Relaxed structures: LaCu2Al3

In LaCu2Al3, one Cu atom in 18 was replaced by Co, Pd or Ag. All runs used one cell of 54 atoms, in which the atoms and the lattice relaxed.

LaCu2Al3 (P6/mmm), relaxed in r2SCAN+rVV10:
{"group": "P6/mmm", "cell": {"a": 5.44, "c": 4.089}, "sites": [["Al", "3g", 0, 0.5, 0.5], ["Cu", "2c", "1/3", "2/3", 0], ["La", "1a", 0, 0, 0]]}

Co substituting for Cu in LaCu2Al3 (P6/mmm), 1 in 18, relaxed in r2SCAN:
{"group": "P-62m", "cell": {"a": 9.435, "c": 12.299}, "sites": [["Al", "3g", 0, 0.1662, 0.5], ["Al", "6i", 0, 0.1646, 0.1611], ["Al", "6k", 0.1664, 0.4997, 0.5], ["Al", "12l", 0.1673, 0.4991, 0.1671], ["Co", "1a", 0, 0, 0], ["Cu", "2c", "1/3", "2/3", 0], ["Cu", "2e", 0, 0, 0.3322], ["Cu", "3f", 0, 0.3346, 0], ["Cu", "4h", "1/3", "2/3", 0.3336], ["Cu", "6i", 0, 0.3295, 0.3325], ["La", "3f", 0, 0.6678, 0], ["La", "6i", 0, 0.6659, 0.3337]]}

Co substituting for Cu in LaCu2Al3 (P6/mmm), 1 in 18, relaxed in PBEsol:
{"group": "P-62m", "cell": {"a": 9.38, "c": 12.217}, "sites": [["Al", "3g", 0, 0.1663, 0.5], ["Al", "6i", 0, 0.1648, 0.1612], ["Al", "6k", 0.1664, 0.4996, 0.5], ["Al", "12l", 0.1673, 0.4991, 0.1671], ["Co", "1a", 0, 0, 0], ["Cu", "2c", "1/3", "2/3", 0], ["Cu", "2e", 0, 0, 0.3322], ["Cu", "3f", 0, 0.3346, 0], ["Cu", "4h", "1/3", "2/3", 0.3336], ["Cu", "6i", 0, 0.3291, 0.3325], ["La", "3f", 0, 0.6676, 0], ["La", "6i", 0, 0.6658, 0.3337]]}

Co substituting for Cu in LaCu2Al3 (P6/mmm), 1 in 18, relaxed in r2SCAN+rVV10:
{"group": "P-62m", "cell": {"a": 9.406, "c": 12.271}, "sites": [["Al", "3g", 0, 0.1662, 0.5], ["Al", "6i", 0, 0.1647, 0.1612], ["Al", "6k", 0.1664, 0.4997, 0.5], ["Al", "12l", 0.1673, 0.4991, 0.1671], ["Co", "1a", 0, 0, 0], ["Cu", "2c", "1/3", "2/3", 0], ["Cu", "2e", 0, 0, 0.3322], ["Cu", "3f", 0, 0.3346, 0], ["Cu", "4h", "1/3", "2/3", 0.3336], ["Cu", "6i", 0, 0.3295, 0.3326], ["La", "3f", 0, 0.6676, 0], ["La", "6i", 0, 0.6659, 0.3337]]}

Pd substituting for Cu in LaCu2Al3 (P6/mmm), 1 in 18, relaxed in r2SCAN:
{"group": "P-62m", "cell": {"a": 9.454, "c": 12.326}, "sites": [["Al", "3g", 0, 0.1665, 0.5], ["Al", "6i", 0, 0.1675, 0.168], ["Al", "6k", 0.1665, 0.5, 0.5], ["Al", "12l", 0.1671, 0.4994, 0.167], ["Cu", "2c", "1/3", "2/3", 0], ["Cu", "2e", 0, 0, 0.3339], ["Cu", "3f", 0, 0.3316, 0], ["Cu", "4h", "1/3", "2/3", 0.3336], ["Cu", "6i", 0, 0.3329, 0.3337], ["La", "3f", 0, 0.6639, 0], ["La", "6i", 0, 0.6662, 0.334], ["Pd", "1a", 0, 0, 0]]}

Pd substituting for Cu in LaCu2Al3 (P6/mmm), 1 in 18, relaxed in PBEsol:
{"group": "P-62m", "cell": {"a": 9.398, "c": 12.246}, "sites": [["Al", "3g", 0, 0.1665, 0.5], ["Al", "6i", 0, 0.1675, 0.1681], ["Al", "6k", 0.1666, 0.5, 0.5], ["Al", "12l", 0.1672, 0.4994, 0.1669], ["Cu", "2c", "1/3", "2/3", 0], ["Cu", "2e", 0, 0, 0.3339], ["Cu", "3f", 0, 0.3308, 0], ["Cu", "4h", "1/3", "2/3", 0.3335], ["Cu", "6i", 0, 0.3329, 0.3337], ["La", "3f", 0, 0.6637, 0], ["La", "6i", 0, 0.666, 0.3339], ["Pd", "1a", 0, 0, 0]]}

Pd substituting for Cu in LaCu2Al3 (P6/mmm), 1 in 18, relaxed in r2SCAN+rVV10:
{"group": "P-62m", "cell": {"a": 9.424, "c": 12.299}, "sites": [["Al", "3g", 0, 0.1665, 0.5], ["Al", "6i", 0, 0.1675, 0.1681], ["Al", "6k", 0.1665, 0.5, 0.5], ["Al", "12l", 0.1671, 0.4994, 0.167], ["Cu", "2c", "1/3", "2/3", 0], ["Cu", "2e", 0, 0, 0.3339], ["Cu", "3f", 0, 0.3314, 0], ["Cu", "4h", "1/3", "2/3", 0.3335], ["Cu", "6i", 0, 0.3329, 0.3337], ["La", "3f", 0, 0.6639, 0], ["La", "6i", 0, 0.6661, 0.3339], ["Pd", "1a", 0, 0, 0]]}

Ag substituting for Cu in LaCu2Al3 (P6/mmm), 1 in 18, relaxed in r2SCAN:
{"group": "P-62m", "cell": {"a": 9.468, "c": 12.339}, "sites": [["Ag", "1a", 0, 0, 0], ["Al", "3g", 0, 0.1669, 0.5], ["Al", "6i", 0, 0.1692, 0.1726], ["Al", "6k", 0.1668, 0.5002, 0.5], ["Al", "12l", 0.167, 0.5, 0.1668], ["Cu", "2c", "1/3", "2/3", 0], ["Cu", "2e", 0, 0, 0.3352], ["Cu", "3f", 0, 0.3299, 0], ["Cu", "4h", "1/3", "2/3", 0.3335], ["Cu", "6i", 0, 0.3354, 0.3344], ["La", "3f", 0, 0.6623, 0], ["La", "6i", 0, 0.6661, 0.3341]]}

Ag substituting for Cu in LaCu2Al3 (P6/mmm), 1 in 18, relaxed in PBEsol:
{"group": "P-62m", "cell": {"a": 9.412, "c": 12.257}, "sites": [["Ag", "1a", 0, 0, 0], ["Al", "3g", 0, 0.167, 0.5], ["Al", "6i", 0, 0.169, 0.1726], ["Al", "6k", 0.1668, 0.5003, 0.5], ["Al", "12l", 0.167, 0.4999, 0.1667], ["Cu", "2c", "1/3", "2/3", 0], ["Cu", "2e", 0, 0, 0.3352], ["Cu", "3f", 0, 0.3293, 0], ["Cu", "4h", "1/3", "2/3", 0.3334], ["Cu", "6i", 0, 0.3356, 0.3344], ["La", "3f", 0, 0.6621, 0], ["La", "6i", 0, 0.6661, 0.3341]]}

Ag substituting for Cu in LaCu2Al3 (P6/mmm), 1 in 18, relaxed in r2SCAN+rVV10:
{"group": "P-62m", "cell": {"a": 9.438, "c": 12.311}, "sites": [["Ag", "1a", 0, 0, 0], ["Al", "3g", 0, 0.1669, 0.5], ["Al", "6i", 0, 0.1691, 0.1726], ["Al", "6k", 0.1668, 0.5002, 0.5], ["Al", "12l", 0.167, 0.5, 0.1668], ["Cu", "2c", "1/3", "2/3", 0], ["Cu", "2e", 0, 0, 0.3352], ["Cu", "3f", 0, 0.3298, 0], ["Cu", "4h", "1/3", "2/3", 0.3335], ["Cu", "6i", 0, 0.3354, 0.3344], ["La", "3f", 0, 0.6624, 0], ["La", "6i", 0, 0.6661, 0.3341]]}
